Relaxed structures: MgTi5N6

In MgTi5N6, one Ti atom in 15 (site 1 of 3) was replaced by Sn or Bi. All runs used one cell of 36 atoms, in which the atoms and the lattice relaxed.

MgTi5N6 (C2/m), relaxed in HSE06:
{"group": "C2/m", "cell": {"a": 5.162, "b": 8.93, "c": 5.162, "beta": 109.59}, "sites": [["Mg", "2a", 0, 0, 0], ["N", "4i", 0.2485, 0.5, 0.2483], ["N", "8j", 0.2477, 0.3323, 0.7453], ["Ti", "2d", 0, 0.5, 0.5], ["Ti", "4g", 0, 0.335, 0], ["Ti", "4h", 0, 0.1625, 0.5]]}

Sn substituting for Ti (site 1 of 3) in MgTi5N6 (C2/m), 1 in 15, relaxed in r2SCAN:
{"group": "C2/m", "cell": {"a": 9.986, "b": 9.054, "c": 8.531, "beta": 115.27}, "sites": [["Mg", "2c", 0, 0, 0.5], ["Mg", "4i", 0.1669, 0.5, 0.8333], ["N", "4i", 0.0008, 0, 0.7491], ["N", "4i", 0.1674, 0.5, 0.5839], ["N", "4i", 0.1703, 0.5, 0.0856], ["N", "8j", 0.0019, 0.332, 0.2503], ["N", "8j", 0.1661, 0.171, 0.0838], ["N", "8j", 0.1678, 0.1663, 0.5839], ["Sn", "2a", 0, 0, 0], ["Ti", "4g", 0, 0.3428, 0], ["Ti", "4h", 0, 0.3386, 0.5], ["Ti", "4i", 0.1641, 0.5, 0.3326], ["Ti", "8j", 0.1711, 0.1682, 0.8253], ["Ti", "8j", 0.1719, 0.1665, 0.3452]]}

Sn substituting for Ti (site 1 of 3) in MgTi5N6 (C2/m), 1 in 15, relaxed in PBEsol:
{"group": "C2/m", "cell": {"a": 9.93, "b": 9.007, "c": 8.485, "beta": 115.27}, "sites": [["Mg", "2c", 0, 0, 0.5], ["Mg", "4i", 0.1666, 0.5, 0.8332], ["N", "4i", 0.0004, 0, 0.7482], ["N", "4i", 0.167, 0.5, 0.5834], ["N", "4i", 0.1702, 0.5, 0.0857], ["N", "8j", 0.002, 0.332, 0.2504], ["N", "8j", 0.1663, 0.1718, 0.0839], ["N", "8j", 0.1677, 0.1664, 0.5837], ["Sn", "2a", 0, 0, 0], ["Ti", "4g", 0, 0.3425, 0], ["Ti", "4h", 0, 0.3379, 0.5], ["Ti", "4i", 0.1642, 0.5, 0.3325], ["Ti", "8j", 0.1702, 0.1681, 0.8251], ["Ti", "8j", 0.1717, 0.1667, 0.3447]]}

Sn substituting for Ti (site 1 of 3) in MgTi5N6 (C2/m), 1 in 15, relaxed in HSE06:
{"group": "C2/m", "cell": {"a": 9.935, "b": 9.006, "c": 8.494, "beta": 115.29}, "sites": [["Mg", "2c", 0, 0, 0.5], ["Mg", "4i", 0.167, 0.5, 0.8334], ["N", "4i", 0.0009, 0, 0.7499], ["N", "4i", 0.1686, 0.5, 0.5852], ["N", "4i", 0.1717, 0.5, 0.0861], ["N", "8j", 0.0021, 0.3312, 0.2504], ["N", "8j", 0.1664, 0.1717, 0.0838], ["N", "8j", 0.1677, 0.1662, 0.5844], ["Sn", "2a", 0, 0, 0], ["Ti", "4g", 0, 0.3445, 0], ["Ti", "4h", 0, 0.3405, 0.5], ["Ti", "4i", 0.1645, 0.5, 0.3332], ["Ti", "8j", 0.1727, 0.1682, 0.8248], ["Ti", "8j", 0.1735, 0.1662, 0.3471]]}

Bi substituting for Ti (site 1 of 3) in MgTi5N6 (C2/m), 1 in 15, relaxed in r2SCAN:
{"group": "C2/m", "cell": {"a": 10.044, "b": 9.128, "c": 8.634, "beta": 115.33}, "sites": [["Bi", "2a", 0, 0, 0], ["Mg", "2c", 0, 0, 0.5], ["Mg", "4i", 0.1653, 0.5, 0.8323], ["N", "4i", 0.003, 0, 0.2663], ["N", "4i", 0.1664, 0.5, 0.5829], ["N", "4i", 0.1706, 0.5, 0.086], ["N", "8j", 0.0027, 0.332, 0.2509], ["N", "8j", 0.1691, 0.1678, 0.5838], ["N", "8j", 0.1746, 0.1816, 0.0908], ["Ti", "4g", 0, 0.3437, 0], ["Ti", "4h", 0, 0.339, 0.5], ["Ti", "4i", 0.1635, 0.5, 0.3325], ["Ti", "8j", 0.169, 0.167, 0.8203], ["Ti", "8j", 0.1712, 0.1653, 0.3471]]}

Bi substituting for Ti (site 1 of 3) in MgTi5N6 (C2/m), 1 in 15, relaxed in PBEsol:
{"group": "C2/m", "cell": {"a": 9.981, "b": 9.081, "c": 8.581, "beta": 115.35}, "sites": [["Bi", "2a", 0, 0, 0], ["Mg", "2c", 0, 0, 0.5], ["Mg", "4i", 0.1655, 0.5, 0.8325], ["N", "4i", 0.0027, 0, 0.2659], ["N", "4i", 0.166, 0.5, 0.5826], ["N", "4i", 0.1704, 0.5, 0.0862], ["N", "8j", 0.0028, 0.3322, 0.2509], ["N", "8j", 0.1687, 0.1676, 0.5835], ["N", "8j", 0.1738, 0.1822, 0.0899], ["Ti", "4g", 0, 0.3429, 0], ["Ti", "4h", 0, 0.3382, 0.5], ["Ti", "4i", 0.1638, 0.5, 0.3326], ["Ti", "8j", 0.1674, 0.1668, 0.82], ["Ti", "8j", 0.1711, 0.1662, 0.3465]]}

Bi substituting for Ti (site 1 of 3) in MgTi5N6 (C2/m), 1 in 15, relaxed in HSE06:
{"group": "C2/m", "cell": {"a": 10.004, "b": 9.075, "c": 8.603, "beta": 115.26}, "sites": [["Bi", "2a", 0, 0, 0], ["Mg", "2c", 0, 0, 0.5], ["Mg", "4i", 0.1643, 0.5, 0.8316], ["N", "4i", 0.0052, 0, 0.2676], ["N", "4i", 0.1675, 0.5, 0.5842], ["N", "4i", 0.173, 0.5, 0.0865], ["N", "8j", 0.0034, 0.3305, 0.2511], ["N", "8j", 0.1703, 0.1685, 0.5844], ["N", "8j", 0.1774, 0.1813, 0.0933], ["Ti", "4g", 0, 0.3472, 0], ["Ti", "4h", 0, 0.3412, 0.5], ["Ti", "4i", 0.1642, 0.5, 0.333], ["Ti", "8j", 0.1726, 0.1664, 0.8214], ["Ti", "8j", 0.1731, 0.1632, 0.3488]]}
